Computed properties of ScHf2As (Cmcm)

This crystal was built from ScZr2As (Cmcm) by replacing Zr by Hf.

The geometry is from r2SCAN (our DFT code, 500 eV cutoff) under symmetry constraints. Values from the hybrid HSE06 (our DFT code), PBEsol (our DFT code) and the machine-learned potential MACE-MPA-0 follow a separate relaxation.

Computing times, on virtual CPUs of a shared AMD EPYC server
Method | k-points | One run
r2SCAN (our DFT code) | 10×10×4 | 2.2 min on 1 CPU
r2SCAN (VASP) | 10×10×4 | not given
PBEsol (our DFT code) | 10×10×4 | 68 s on 1 CPU
r2SCAN+SOC (VASP) | 10×10×4 | not given
r2SCAN+D3(BJ) (our DFT code) | 10×10×4 | 72 s on 1 CPU
OFR2 (VASP) | 10×10×4 | not given
HSE06 (our DFT code) | 8×8×3 | 66 s on 6 CPUs
MACE-MPA-0 | n/a | under 1 s on 1 CPU
One run is the wall time to compute the 8-atom cell from scratch, at fixed geometry with those k-points, plus any analysis of its bands, orbitals and charges, which differs between methods.

HSE06 tends to make a metal's bands too wide and its moments too large, so a GGA is often nearer to measurement. The density of states is a broadened average over interpolated bands, and can be 20% or more from the value at the Fermi level itself.

The crystal is orthorhombic, Cmcm (No. 63), with a = 3.552 Å, b = 10.677 Å, c = 8.641 Å. Its sites are Sc 4c (0, 0.0621, 3/4); As 4c (0, 0.2328, 1/4); Hf 8f (0, 0.6373, 0.041).

Property | r2SCAN | HSE06 | PBEsol | MACE-MPA-0
Formation energy (eV/atom) | −0.717 | −0.733 | −0.673 | −0.626
Volume per atom (Å³) | 20.48 | 20.60 | 19.89 | 20.45
Bulk modulus (GPa) | 111 | n/a | 112 | 98
Density of states at E_F (states/eV per atom) | 0.85 | 0.65 | 0.89 | n/a
Shear modulus (GPa) | 57 | n/a | 57 | 45
Debye temperature from elasticity (K) | 295 | n/a | 293 | 262
Highest phonon at Γ (cm⁻¹) | n/a | 235 | 230 | 166

It has no band gap in r2SCAN, and the states at the Fermi level are mainly Hf d and Sc d. It has none in HSE06 either.

At 0 K, PBEsol finds no imaginary vibration at the zone centre.